Relaxed structures from a DFT study of interstitial B in GeAsSe (Pnna)

They can include metastable forms and reference structures, such as a clean host or a free molecule. Learned potentials proposed many of the starting structures, and made any amorphous part.

A periodic cell (As16BGe16Se16, charge +3), relaxed in r2SCAN+rVV10:
49
Lattice="10.1717 0 0 0 10.1885 0 0 0 11.9088" pbc="T T T"
B 3.798 0.012 0.175
Se 5.172 8.926 1.106
Se 2.453 1.263 1.158
Se 7.203 1.667 1.299
Se 0.468 8.48 1.265
As 4.739 4.186 1.503
As 9.8 4.16 1.522
As 2.97 5.891 1.462
As 8.089 5.903 1.465
Ge 6.352 0.073 2.794
Ge 1.272 10.069 2.802
Ge 3.902 7.645 2.911
Ge 9.182 7.55 2.914
Ge 3.744 2.503 2.976
Ge 8.648 2.564 2.975
Ge 1.287 5.066 3.091
Ge 6.408 5.089 3.081
As 9.763 0.85 4.34
As 8.035 9.247 4.28
Se 5.545 6.859 4.411
As 2.909 9.27 4.448
As 4.712 0.843 4.469
Se 2.134 3.336 4.472
Se 0.389 6.616 4.626
Se 7.278 3.558 4.653
Se 9.85 3.541 7.283
Se 7.89 6.637 7.264
As 2.077 0.928 7.484
As 7.275 0.9 7.539
Se 4.613 3.413 7.516
Se 2.973 6.826 7.514
As 0.336 9.342 7.507
As 5.545 9.302 7.478
Ge 8.873 5.101 8.748
Ge 3.809 0.016 8.95
Ge 1.027 2.588 8.996
Ge 6.264 2.579 8.98
Ge 3.785 5.117 8.971
Ge 6.582 7.642 8.98
Ge 1.32 7.67 8.964
Ge 8.897 0.028 9.164
As 0.301 6.013 10.433
As 2.037 4.286 10.49
As 7.242 4.255 10.456
As 5.512 5.992 10.47
Se 9.79 1.622 10.647
Se 8.001 8.608 10.623
Se 4.491 1.524 10.704
Se 3.105 8.704 10.685

A periodic cell (As16BGe16Se16, charge +1), relaxed in r2SCAN+rVV10:
49
Lattice="10.1717 0 0 0 10.1885 0 0 0 11.9088" pbc="T T T"
Ge 2.887 9.373 1.105
Se 7.244 1.556 1.355
Se 0.265 9.036 1.446
Se 1.912 1.594 1.541
Se 5.703 8.362 1.466
As 4.76 4.146 1.583
As 9.819 4.205 1.577
As 3.036 5.891 1.579
As 8.101 5.983 1.585
B 1.088 0.147 2.813
Ge 6.423 10.153 2.898
Ge 8.721 2.514 2.983
Ge 9.191 7.672 3.04
Ge 3.62 2.536 3.07
Ge 4.09 7.511 3.105
Ge 1.315 5.065 3.165
Ge 6.423 5.077 3.213
As 2.703 9.34 4.094
As 9.98 0.895 4.332
As 4.587 0.746 4.411
As 8.16 9.37 4.482
Se 0.457 6.698 4.636
Se 2.247 3.545 4.714
Se 7.341 3.466 4.673
Se 5.472 6.59 4.787
Se 2.839 6.618 7.188
Se 4.733 3.47 7.302
Se 9.778 3.493 7.288
Se 7.996 6.661 7.277
As 0.367 9.355 7.447
As 2.126 0.923 7.473
As 7.252 0.949 7.536
As 5.535 9.349 7.464
Ge 3.792 5.099 8.731
Ge 8.859 5.069 8.786
Ge 1.395 7.599 8.796
Ge 6.591 7.665 8.919
Ge 3.83 0.045 9.009
Ge 1.036 2.57 8.956
Ge 6.113 2.555 9.017
Ge 8.904 0.022 9.117
As 0.362 6.002 10.343
As 5.432 6.025 10.335
As 2.114 4.28 10.363
As 7.155 4.284 10.412
Se 3.008 8.473 10.382
Se 4.616 1.593 10.625
Se 9.795 1.613 10.619
Se 8.005 8.605 10.592

A periodic cell (As16BGe16Se16, charge -1), relaxed in r2SCAN+rVV10:
49
Lattice="10.1717 0 0 0 10.1885 0 0 0 11.9088" pbc="T T T"
As 0.523 6.513 0.098
Se 10.028 8.751 1.007
Se 2.125 1.494 1.299
Se 7.267 1.466 1.344
Se 5.501 8.471 1.313
As 8.004 5.743 1.43
As 3.116 5.757 1.433
As 9.797 4.106 1.496
As 4.775 3.93 1.644
Ge 1.248 9.971 2.675
Ge 6.301 10.104 2.83
Ge 8.913 7.542 2.862
Ge 3.511 2.393 3.022
Ge 8.737 2.396 2.991
Ge 1.327 5.017 3.008
Ge 4.122 7.432 2.961
Ge 6.413 4.898 3.177
As 2.887 9.093 4.309
As 4.58 0.703 4.43
As 9.805 0.664 4.363
Se 0.419 6.747 4.37
As 7.952 9.178 4.421
Se 2.118 3.48 4.631
Se 7.362 3.359 4.704
Se 5.516 6.525 4.668
Se 4.739 3.574 7.239
Se 9.762 3.675 7.343
Se 8.004 6.714 7.256
Se 2.965 6.843 7.255
As 5.464 9.415 7.438
As 2.14 1.001 7.549
As 7.259 0.957 7.459
As 0.448 9.37 7.508
Ge 3.8 5.174 8.708
Ge 6.534 7.707 8.825
Ge 6.201 2.664 8.903
Ge 9.078 5.365 8.922
Ge 1.023 2.695 8.957
Ge 1.497 7.678 8.976
Ge 3.834 0.101 9.104
Ge 8.914 0.075 9.063
B 0.593 6.095 9.969
As 2.006 4.519 10.287
As 5.469 6.052 10.304
As 7.255 4.375 10.367
Se 7.888 8.702 10.505
Se 4.773 1.704 10.569
Se 9.773 1.674 10.594
Se 2.923 8.701 10.609

A periodic cell (As16BGe16Se16, atomic moments summing to 0.6 μB), relaxed in r2SCAN+rVV10:
49
Lattice="10.1717 0 0 0 10.1885 0 0 0 11.9088" pbc="T T T"
As 0.57 6.429 0.056
Se 10.068 8.767 1.074
Se 2.103 1.502 1.266
Se 7.249 1.488 1.336
Se 5.52 8.474 1.262
As 3.07 5.737 1.443
As 9.79 4.104 1.532
As 7.988 5.756 1.512
As 4.781 3.935 1.566
Ge 1.231 10.023 2.692
Ge 6.308 10.091 2.805
Ge 4.108 7.465 2.879
Ge 8.954 7.541 2.909
Ge 3.52 2.382 2.973
Ge 8.707 2.395 2.998
Ge 1.318 4.998 3.063
Ge 6.363 4.887 3.178
As 2.884 9.086 4.274
As 4.585 0.701 4.395
As 9.779 0.682 4.386
Se 0.443 6.74 4.422
As 7.941 9.18 4.426
Se 2.174 3.458 4.628
Se 5.452 6.531 4.614
Se 7.344 3.38 4.7
Se 4.753 3.584 7.238
Se 2.962 6.839 7.24
Se 9.76 3.687 7.336
Se 8.039 6.758 7.294
As 2.133 0.982 7.549
As 7.257 0.956 7.488
As 0.43 9.361 7.512
As 5.466 9.412 7.456
Ge 3.82 5.189 8.694
Ge 1.009 2.679 8.94
Ge 6.199 2.672 8.915
Ge 9.069 5.347 8.926
Ge 6.554 7.73 8.864
Ge 1.502 7.673 8.958
Ge 3.831 0.108 9.111
Ge 8.917 0.074 9.086
B 0.616 6.057 9.933
As 2.033 4.484 10.261
As 5.48 6.052 10.3
As 7.261 4.371 10.383
Se 4.761 1.716 10.574
Se 9.767 1.69 10.598
Se 2.926 8.689 10.596
Se 7.893 8.725 10.558

A periodic cell (As16BGe16Se16, charge +2, atomic moments summing to 0.6 μB), relaxed in r2SCAN+rVV10:
49
Lattice="10.1717 0 0 0 10.1885 0 0 0 11.9088" pbc="T T T"
Ge 2.828 9.346 1.08
Se 7.215 1.576 1.369
Se 5.633 8.419 1.413
Se 0.194 9.069 1.423
Se 1.918 1.569 1.512
As 4.762 4.12 1.591
As 9.796 4.214 1.581
As 3.036 5.864 1.562
As 8.083 5.98 1.586
B 0.989 0.186 2.766
Ge 6.401 10.155 2.889
Ge 8.695 2.531 2.999
Ge 9.17 7.667 3.047
Ge 3.602 2.522 3.081
Ge 4.129 7.446 3.077
Ge 1.304 5.074 3.153
Ge 6.424 5.062 3.226
As 2.718 9.324 3.903
As 9.956 0.902 4.333
As 4.552 0.712 4.412
As 8.13 9.364 4.481
Se 0.531 6.769 4.614
Se 2.186 3.514 4.697
Se 7.326 3.462 4.699
Se 5.5 6.602 4.79
Se 2.871 6.677 7.243
Se 4.734 3.477 7.306
Se 9.79 3.485 7.312
Se 8.01 6.656 7.272
As 2.14 0.913 7.493
As 7.269 0.945 7.546
As 5.544 9.348 7.469
As 0.377 9.353 7.467
Ge 3.802 5.094 8.75
Ge 8.874 5.077 8.795
Ge 1.39 7.614 8.844
Ge 6.61 7.665 8.915
Ge 3.86 0.061 9.021
Ge 1.058 2.568 8.971
Ge 6.132 2.566 9.011
Ge 8.913 0.026 9.13
As 5.46 6.014 10.329
As 2.126 4.276 10.384
As 7.182 4.275 10.424
As 0.372 5.996 10.371
Se 3.076 8.465 10.418
Se 4.66 1.594 10.636
Se 9.842 1.585 10.644
Se 8.009 8.609 10.595

A periodic cell (As32BGe32Se32, charge +3), relaxed in r2SCAN+rVV10:
97
Lattice="10.1717 10.1885 0 10.1717 -10.1885 0 10.1717 0 -11.9088" pbc="T T T"
B 13.967 -0.003 -11.722
Se 15.334 -1.253 -10.737
Se 12.608 1.241 -10.721
Se 20.775 -1.635 -10.604
Se 25.793 -1.638 -10.592
Se 17.425 1.639 -10.568
Se 22.526 1.599 -10.583
Se 27.558 1.594 -10.603
Se 20.717 8.516 -10.573
As 14.858 -5.998 -10.378
As 19.933 -5.998 -10.419
As 18.236 -4.233 -10.429
As 23.291 -4.229 -10.373
As 14.877 4.224 -10.365
As 23.272 5.926 -10.383
As 19.96 4.203 -10.289
As 18.201 5.942 -10.299
Ge 21.633 -0.012 -9.117
Ge 26.691 -0.026 -9.122
Ge 16.529 0.086 -9.057
Ge 18.802 -7.625 -8.963
Ge 19.344 -2.588 -8.966
Ge 11.437 -0.122 -9.049
Ge 24.369 -2.555 -8.919
Ge 14.07 -2.537 -8.937
Ge 13.885 2.517 -8.929
Ge 23.948 2.53 -8.918
Ge 18.846 2.556 -8.868
Ge 19.294 7.606 -8.871
Ge 16.554 -5.092 -8.842
Ge 21.588 -5.105 -8.824
Ge 16.516 5.088 -8.701
Ge 21.635 5.085 -8.7
Se 15.756 -3.31 -7.484
As 18.204 -0.926 -7.546
As 23.287 -0.872 -7.493
As 8.038 -0.848 -7.512
As 19.942 0.83 -7.522
As 9.775 0.909 -7.542
As 25.047 0.856 -7.503
Se 12.217 3.305 -7.471
As 13.106 -0.889 -7.404
As 14.878 0.884 -7.414
Se 17.441 -6.618 -7.28
Se 20.708 -3.564 -7.267
Se 10.57 -3.492 -7.216
Se 17.411 3.488 -7.215
Se 22.597 3.523 -7.225
Se 15.571 6.666 -7.227
Se 13.117 -3.611 -4.629
Se 18.057 -3.565 -4.609
Se 7.971 -3.502 -4.629
Se 9.817 3.526 -4.604
Se 19.939 3.48 -4.637
Se 14.787 3.601 -4.614
Se 14.827 -6.926 -4.372
As 5.54 -0.883 -4.425
As 10.591 -0.895 -4.394
As 15.597 -0.885 -4.365
As 12.304 0.884 -4.373
As 17.308 0.894 -4.398
As 22.372 0.868 -4.444
Se 13.103 6.927 -4.359
As 20.598 -0.851 -4.34
As 7.302 0.844 -4.335
Ge 8.874 -5.103 -3.155
Ge 8.856 5.083 -3.118
Ge 11.164 -7.633 -2.954
Ge 13.947 -5.14 -3.04
Ge 11.701 -2.584 -2.998
Ge 3.787 0.009 -2.957
Ge 16.216 2.588 -2.985
Ge 13.966 5.14 -3.027
Ge 6.593 -2.555 -2.943
Ge 16.695 -2.549 -2.936
Ge 6.321 2.524 -2.876
Ge 11.215 2.554 -2.932
Ge 11.416 7.662 -2.903
Ge 13.955 0.013 -2.761
Ge 8.972 -0.049 -2.74
Ge 18.94 0.069 -2.746
As 10.527 -4.191 -1.557
As 12.226 -5.966 -1.484
As 5.518 -4.214 -1.481
As 15.609 -4.212 -1.479
As 12.276 4.239 -1.47
As 17.389 4.198 -1.543
As 7.222 4.263 -1.41
As 10.491 5.953 -1.431
Se 9.768 -8.581 -1.271
Se 7.981 -1.592 -1.266
Se 13.073 -1.617 -1.309
Se 18.11 -1.579 -1.284
Se 9.803 1.599 -1.269
Se 14.833 1.639 -1.294
Se 3.063 -1.467 -1.2
Se 4.508 1.5 -1.199

A periodic cell (As32BGe32Se32, charge +1), relaxed in r2SCAN+rVV10:
97
Lattice="10.1717 10.1885 0 10.1717 -10.1885 0 10.1717 0 -11.9088" pbc="T T T"
Ge 12.93 -0.923 -10.79
Se 20.7 -1.601 -10.588
Se 25.875 -1.591 -10.584
Se 17.43 1.527 -10.601
Se 22.543 1.581 -10.609
Se 27.629 1.635 -10.551
Se 15.805 -1.803 -10.463
Se 10.323 -1.099 -10.479
As 23.301 -4.203 -10.375
Se 12.087 1.522 -10.408
As 14.844 4.203 -10.386
As 19.952 4.211 -10.381
As 18.247 6.003 -10.381
As 14.936 -6.004 -10.335
As 19.961 -5.942 -10.306
As 13.18 -4.267 -10.327
As 18.198 -4.222 -10.303
Ge 16.55 -0.028 -9.06
Ge 21.639 -0.009 -9.117
Ge 26.766 0.004 -9.075
B 11.222 0.147 -9.1
Ge 18.846 2.53 -8.96
Ge 18.905 -7.637 -8.885
Ge 19.299 -2.527 -8.897
Ge 24.422 -2.537 -8.947
Ge 23.964 2.515 -8.941
Ge 13.754 2.553 -8.908
Ge 19.318 7.657 -8.874
Ge 14.249 -2.671 -8.79
Ge 21.636 5.04 -8.777
Ge 16.544 5.097 -8.788
Ge 16.564 -5.123 -8.67
Ge 21.638 -5.035 -8.738
As 12.863 -0.834 -7.816
As 14.734 0.77 -7.567
As 9.961 0.875 -7.579
As 23.314 -0.877 -7.51
As 8.125 -0.812 -7.452
As 18.242 -0.833 -7.45
As 19.987 0.909 -7.514
As 25.062 0.865 -7.498
Se 10.651 -3.476 -7.315
Se 12.37 3.539 -7.265
Se 17.435 3.494 -7.304
Se 22.559 3.482 -7.271
Se 15.644 6.676 -7.28
Se 17.491 -6.718 -7.203
Se 20.727 -3.459 -7.233
Se 15.632 -3.59 -7.104
Se 7.998 -3.497 -4.664
Se 14.882 3.479 -4.664
Se 19.954 3.505 -4.675
Se 13.046 6.643 -4.72
Se 14.869 -6.711 -4.608
Se 13.047 -3.503 -4.63
Se 18.145 -3.523 -4.616
Se 9.781 3.485 -4.626
As 5.522 -0.856 -4.455
As 20.682 -0.85 -4.451
As 22.443 0.885 -4.469
As 10.554 -0.879 -4.387
As 15.618 -0.877 -4.392
As 7.244 0.908 -4.387
As 12.304 0.862 -4.398
As 17.358 0.874 -4.42
Ge 8.892 -5.09 -3.174
Ge 13.972 5.086 -3.197
Ge 13.963 -5.089 -3.144
Ge 8.863 5.065 -3.129
Ge 11.57 7.585 -3.117
Ge 11.202 -7.626 -3.014
Ge 6.585 -2.537 -3.006
Ge 11.653 -2.539 -2.952
Ge 16.73 -2.539 -2.968
Ge 11.213 2.542 -2.972
Ge 16.286 2.549 -2.978
Ge 3.817 0.035 -2.92
Ge 6.115 2.548 -2.937
Ge 8.898 0.009 -2.78
Ge 13.966 0.011 -2.776
Ge 19.034 0.019 -2.82
As 12.283 -5.966 -1.555
As 12.31 4.239 -1.569
As 17.386 4.237 -1.572
As 10.557 5.979 -1.569
As 15.64 5.977 -1.6
As 10.541 -4.215 -1.546
As 15.617 -4.193 -1.537
As 7.183 4.237 -1.505
Se 13.16 8.483 -1.528
Se 9.795 -8.582 -1.343
Se 7.967 -1.589 -1.316
Se 13.063 -1.581 -1.288
Se 18.149 -1.568 -1.32
Se 4.657 1.548 -1.312
Se 9.807 1.603 -1.292
Se 14.876 1.617 -1.298

A periodic cell (As32BGe32Se32, charge -1), relaxed in r2SCAN+rVV10:
97
Lattice="10.1717 10.1885 0 10.1717 -10.1885 0 10.1717 0 -11.9088" pbc="T T T"
As 20.803 6.422 -11.817
Se 20.217 8.693 -10.923
Se 12.321 1.461 -10.69
Se 15.688 -1.764 -10.596
Se 20.705 -1.684 -10.564
Se 25.784 -1.711 -10.552
Se 17.453 1.459 -10.59
Se 27.625 1.451 -10.578
Se 22.534 1.498 -10.544
As 23.439 5.785 -10.471
As 19.957 -6.068 -10.36
As 19.902 4.103 -10.384
As 18.119 5.783 -10.423
As 15.005 -6.184 -10.306
As 18.209 -4.326 -10.325
As 23.264 -4.311 -10.343
As 14.82 4.118 -10.348
Ge 11.457 -0.228 -9.283
Ge 16.54 -0.134 -9.12
Ge 21.599 -0.091 -9.065
Ge 26.685 -0.103 -9.069
Ge 13.7 2.413 -8.993
Ge 19.125 7.535 -9.018
Ge 18.898 -7.777 -8.944
Ge 14.274 -2.737 -8.935
Ge 19.302 -2.653 -8.895
Ge 24.358 -2.66 -8.885
Ge 18.832 2.426 -8.889
Ge 23.957 2.448 -8.885
Ge 21.672 4.986 -8.907
Ge 16.593 -5.244 -8.688
Ge 21.604 -5.197 -8.739
Ge 16.49 4.967 -8.715
As 13.099 -1.026 -7.604
As 9.863 0.698 -7.607
As 14.813 0.742 -7.586
Se 10.642 -3.451 -7.54
As 8.026 -0.981 -7.487
As 18.183 -0.991 -7.474
As 23.277 -0.962 -7.468
As 19.922 0.759 -7.457
As 25.03 0.774 -7.458
Se 12.304 3.347 -7.295
Se 22.541 3.5 -7.276
Se 17.56 -6.818 -7.222
Se 15.679 -3.63 -7.219
Se 20.714 -3.609 -7.232
Se 17.347 3.328 -7.231
Se 15.562 6.555 -7.213
Se 14.937 -6.676 -4.681
Se 8.002 -3.495 -4.653
Se 19.98 3.521 -4.705
Se 13.043 -3.525 -4.649
Se 18.166 -3.491 -4.612
Se 14.815 3.502 -4.646
Se 9.716 3.586 -4.554
Se 13.168 6.812 -4.642
As 15.556 -0.868 -4.458
As 17.322 0.865 -4.484
As 5.495 -0.851 -4.39
As 10.562 -0.851 -4.369
As 20.727 -0.916 -4.411
As 22.464 0.846 -4.429
As 7.261 0.882 -4.381
As 12.273 0.925 -4.374
Ge 8.897 -5.106 -3.184
Ge 13.982 -5.121 -3.18
Ge 13.957 5.146 -3.172
Ge 16.667 -2.541 -3.052
Ge 11.196 -7.65 -3.036
Ge 11.654 -2.551 -2.973
Ge 6.586 -2.541 -2.982
Ge 16.262 2.54 -3.018
Ge 6.197 2.612 -2.989
Ge 11.18 2.631 -2.956
Ge 9.055 5.295 -2.984
Ge 11.644 7.604 -2.95
Ge 19.004 -0.005 -2.886
Ge 3.805 0.025 -2.804
Ge 8.908 0.02 -2.754
Ge 13.942 0.021 -2.8
B 10.757 6.018 -1.942
As 12.303 -6 -1.586
As 10.562 -4.244 -1.565
As 15.623 -4.2 -1.571
As 17.387 4.202 -1.592
As 12.162 4.454 -1.618
As 15.661 5.965 -1.569
As 7.255 4.306 -1.524
Se 17.962 -1.481 -1.368
Se 19.892 1.615 -1.401
Se 4.73 1.659 -1.354
Se 7.994 -1.604 -1.301
Se 13.06 -1.59 -1.311
Se 2.875 -1.543 -1.303
Se 9.825 1.604 -1.266
Se 14.885 1.593 -1.315

A periodic cell (As32BGe32Se32, atomic moments summing to 0.6 μB), relaxed in r2SCAN+rVV10:
97
Lattice="10.1717 10.1885 0 10.1717 -10.1885 0 10.1717 0 -11.9088" pbc="T T T"
As 20.841 6.301 -11.888
Se 20.301 8.718 -10.824
Se 12.335 1.463 -10.679
Se 15.663 -1.75 -10.6
Se 20.702 -1.683 -10.568
Se 25.782 -1.694 -10.585
Se 17.44 1.462 -10.579
Se 27.59 1.493 -10.597
Se 22.511 1.503 -10.548
As 19.956 -6.063 -10.365
As 14.828 4.116 -10.356
As 18.143 5.793 -10.367
As 23.383 5.792 -10.38
As 18.203 -4.325 -10.343
As 23.27 -4.313 -10.343
As 25.117 4.024 -10.33
As 19.919 4.085 -10.316
Ge 11.459 -0.168 -9.23
Ge 16.529 -0.134 -9.11
Ge 21.597 -0.097 -9.062
Ge 26.673 -0.087 -9.101
Ge 18.87 -7.755 -8.956
Ge 13.712 2.419 -8.978
Ge 19.164 7.544 -8.98
Ge 14.263 -2.702 -8.931
Ge 19.299 -2.659 -8.902
Ge 24.377 -2.651 -8.907
Ge 18.82 2.393 -8.871
Ge 23.935 2.439 -8.885
Ge 21.649 4.984 -8.797
Ge 16.573 -5.233 -8.719
Ge 21.602 -5.19 -8.741
Ge 16.481 4.95 -8.719
As 13.09 -1.024 -7.575
As 9.824 0.728 -7.594
As 14.812 0.747 -7.561
As 8.006 -0.962 -7.503
As 18.174 -1.005 -7.472
As 23.281 -0.978 -7.475
As 25.027 0.766 -7.469
Se 10.618 -3.454 -7.444
As 19.92 0.738 -7.439
Se 12.31 3.358 -7.295
Se 17.515 -6.809 -7.242
Se 15.661 -3.626 -7.24
Se 20.704 -3.612 -7.231
Se 17.381 3.363 -7.22
Se 22.544 3.465 -7.236
Se 15.623 6.58 -7.246
Se 14.937 -6.695 -4.653
Se 14.843 3.479 -4.653
Se 19.97 3.494 -4.686
Se 13.167 6.771 -4.661
Se 7.984 -3.51 -4.642
Se 13.053 -3.528 -4.638
Se 18.175 -3.502 -4.601
Se 9.715 3.549 -4.566
As 5.501 -0.869 -4.378
As 10.554 -0.875 -4.37
As 15.576 -0.889 -4.426
As 20.728 -0.924 -4.405
As 17.338 0.843 -4.45
As 22.468 0.832 -4.411
As 7.262 0.867 -4.373
As 12.274 0.892 -4.374
Ge 8.891 -5.119 -3.178
Ge 13.978 -5.132 -3.165
Ge 13.984 5.126 -3.192
Ge 11.194 -7.666 -3.017
Ge 11.654 -2.563 -2.965
Ge 16.688 -2.56 -3.016
Ge 6.588 -2.55 -2.961
Ge 16.273 2.524 -3.001
Ge 6.195 2.583 -2.969
Ge 11.171 2.59 -2.962
Ge 9.04 5.246 -3.008
Ge 11.649 7.577 -2.981
Ge 19.027 -0.019 -2.854
Ge 3.809 0.004 -2.794
Ge 13.947 0.004 -2.787
Ge 8.909 0.006 -2.748
B 10.765 5.965 -2.006
As 12.297 -6.009 -1.572
As 10.554 -4.257 -1.562
As 15.628 -4.225 -1.558
As 17.389 4.191 -1.579
As 12.183 4.41 -1.649
As 15.655 5.945 -1.568
As 7.263 4.281 -1.515
Se 9.743 -8.594 -1.363
Se 2.877 -1.589 -1.319
Se 7.993 -1.603 -1.285
Se 13.059 -1.601 -1.302
Se 18.021 -1.525 -1.339
Se 4.743 1.615 -1.326
Se 9.818 1.596 -1.258
Se 14.882 1.586 -1.308

A periodic cell (As32BGe32Se32, charge +2, atomic moments summing to 0.6 μB), relaxed in r2SCAN+rVV10:
97
Lattice="10.1717 10.1885 0 10.1717 -10.1885 0 10.1717 0 -11.9088" pbc="T T T"
Ge 12.917 -0.876 -10.807
Se 20.698 -1.615 -10.604
Se 25.87 -1.602 -10.59
Se 17.416 1.534 -10.623
Se 22.532 1.578 -10.615
Se 27.602 1.639 -10.55
Se 15.741 -1.77 -10.532
Se 10.295 -1.085 -10.509
As 23.292 -4.208 -10.383
Se 12.075 1.55 -10.448
As 14.843 4.205 -10.389
As 19.943 4.195 -10.373
As 18.242 5.99 -10.366
As 14.937 -6.028 -10.342
As 19.946 -5.94 -10.327
As 13.175 -4.296 -10.342
As 18.191 -4.217 -10.315
B 11.113 0.217 -9.18
Ge 16.549 -0.038 -9.101
Ge 21.627 -0.018 -9.13
Ge 26.741 0 -9.079
Ge 24.413 -2.543 -8.953
Ge 18.823 2.52 -8.955
Ge 18.879 -7.622 -8.897
Ge 19.302 -2.533 -8.907
Ge 23.951 2.502 -8.943
Ge 13.742 2.567 -8.904
Ge 19.307 7.657 -8.871
Ge 21.621 -5.035 -8.754
Ge 14.279 -2.735 -8.824
Ge 21.629 5.028 -8.775
Ge 16.532 5.095 -8.773
Ge 16.569 -5.135 -8.682
As 12.888 -0.836 -8.036
As 14.718 0.743 -7.602
As 9.942 0.895 -7.596
As 18.22 -0.851 -7.467
As 23.297 -0.889 -7.52
As 8.113 -0.805 -7.465
As 19.968 0.888 -7.526
As 25.043 0.853 -7.495
Se 10.692 -3.436 -7.335
Se 12.319 3.514 -7.277
Se 17.416 3.483 -7.296
Se 22.563 3.487 -7.266
Se 15.623 6.673 -7.273
Se 17.487 -6.713 -7.199
Se 20.724 -3.466 -7.238
Se 15.671 -3.57 -7.124
Se 8.014 -3.502 -4.689
Se 14.88 3.486 -4.669
Se 19.964 3.493 -4.681
Se 13.065 6.683 -4.664
Se 14.874 -6.715 -4.62
Se 13.045 -3.515 -4.64
Se 18.153 -3.521 -4.618
Se 9.793 3.49 -4.626
As 5.522 -0.86 -4.458
As 22.445 0.872 -4.465
As 10.572 -0.876 -4.396
As 15.62 -0.877 -4.392
As 20.685 -0.865 -4.435
As 7.25 0.899 -4.394
As 12.318 0.867 -4.396
As 17.364 0.872 -4.428
Ge 8.904 -5.091 -3.191
Ge 13.971 -5.094 -3.154
Ge 13.982 5.076 -3.179
Ge 8.874 5.07 -3.131
Ge 11.562 7.592 -3.069
Ge 11.218 -7.625 -3.019
Ge 6.601 -2.549 -3.026
Ge 11.66 -2.542 -2.959
Ge 16.734 -2.541 -2.974
Ge 11.218 2.539 -2.97
Ge 16.288 2.546 -2.99
Ge 6.13 2.554 -2.952
Ge 3.83 0.046 -2.918
Ge 8.906 0.001 -2.791
Ge 13.976 0.01 -2.771
Ge 19.032 0.02 -2.819
As 12.293 -5.964 -1.559
As 10.544 -4.217 -1.557
As 12.317 4.226 -1.557
As 17.404 4.224 -1.589
As 15.667 5.969 -1.603
As 15.623 -4.199 -1.546
Se 3.047 -1.715 -1.5
As 7.195 4.238 -1.513
As 10.559 5.963 -1.545
Se 9.81 -8.584 -1.348
Se 7.973 -1.595 -1.328
Se 13.07 -1.589 -1.293
Se 18.145 -1.568 -1.322
Se 4.674 1.558 -1.318
Se 9.812 1.589 -1.297
Se 14.886 1.62 -1.301

A periodic cell (As16BGe16Se16, charge +3), relaxed in r2SCAN+rVV10:
49
Lattice="10.1717 0 0 0 10.1885 0 0 0 11.9088" pbc="T T T"
Ge 2.753 9.404 0.999
Se 5.571 8.453 1.331
Se 7.183 1.589 1.395
Se 0.122 9.107 1.351
Se 1.878 1.588 1.487
As 3.056 5.777 1.516
As 4.79 4.043 1.616
As 9.778 4.202 1.613
As 8.072 5.955 1.601
B 0.825 0.255 2.677
Ge 6.371 10.126 2.867
Ge 8.654 2.536 3.046
Ge 4.172 7.349 2.997
Ge 9.161 7.655 3.035
Ge 3.584 2.485 3.12
Ge 1.319 5.063 3.147
Ge 6.426 5.029 3.256
As 2.714 9.253 3.603
As 9.91 0.87 4.334
As 4.474 0.593 4.387
As 8.082 9.321 4.475
Se 0.63 6.854 4.562
Se 2.143 3.482 4.708
Se 7.315 3.461 4.762
Se 5.496 6.613 4.775
Se 4.734 3.52 7.317
Se 9.853 3.514 7.315
Se 8.037 6.663 7.275
Se 2.93 6.772 7.349
As 2.167 0.919 7.526
As 5.545 9.343 7.484
As 0.399 9.37 7.507
As 7.272 0.942 7.556
Ge 3.825 5.105 8.803
Ge 8.904 5.085 8.797
Ge 1.371 7.635 8.91
Ge 6.637 7.666 8.921
Ge 1.088 2.584 8.991
Ge 6.153 2.593 8.998
Ge 3.891 0.087 9.052
Ge 8.919 0.056 9.146
As 2.14 4.285 10.421
As 7.235 4.26 10.434
As 0.374 5.993 10.414
As 5.517 6.003 10.351
Se 3.138 8.466 10.498
Se 4.7 1.623 10.646
Se 8.022 8.626 10.598
Se 9.851 1.615 10.659

A periodic cell (As16BGe16Se16, charge +3), relaxed in r2SCAN+rVV10:
49
Lattice="10.1717 0 0 0 10.1885 0 0 0 11.9088" pbc="T T T"
B 0.848 2.988 0.174
Se 2.157 1.611 1.077
Se 5.546 8.551 1.147
Se 0.413 8.557 1.178
Se 7.31 1.594 1.283
As 8.186 5.8 1.342
As 4.772 4.196 1.422
As 3.015 5.909 1.429
As 9.95 4.054 1.718
Ge 6.413 10.107 2.688
Ge 1.178 10.182 2.696
Ge 4.102 7.638 2.794
Ge 9.175 7.553 2.814
Ge 3.671 2.585 2.883
Ge 8.672 2.403 3.041
Ge 6.443 5.082 3.023
Ge 1.485 5.119 3.18
As 4.716 0.847 4.242
As 2.934 9.301 4.192
As 8.014 9.152 4.307
As 9.761 0.739 4.438
Se 5.478 6.679 4.488
Se 2.287 3.438 4.602
Se 7.344 3.569 4.609
Se 0.35 6.619 4.568
Se 9.78 3.599 7.24
Se 7.869 6.697 7.233
Se 4.559 3.435 7.447
Se 2.701 6.479 7.388
As 5.482 9.42 7.536
As 2.152 0.945 7.622
As 7.279 0.956 7.618
As 0.418 9.372 7.662
Ge 8.801 5.16 8.741
Ge 0.978 2.676 8.908
Ge 3.847 5.121 8.91
Ge 6.54 7.702 8.922
Ge 6.105 2.569 9.064
Ge 1.473 7.661 9.069
Ge 3.832 0.037 9.209
Ge 8.9 10.179 9.242
As 7.17 4.315 10.402
As 1.835 4.288 10.549
As 0.169 6.093 10.451
As 5.464 6.071 10.452
Se 8.01 8.544 10.64
Se 4.767 1.568 10.74
Se 9.648 2.028 10.704
Se 2.991 8.552 10.653
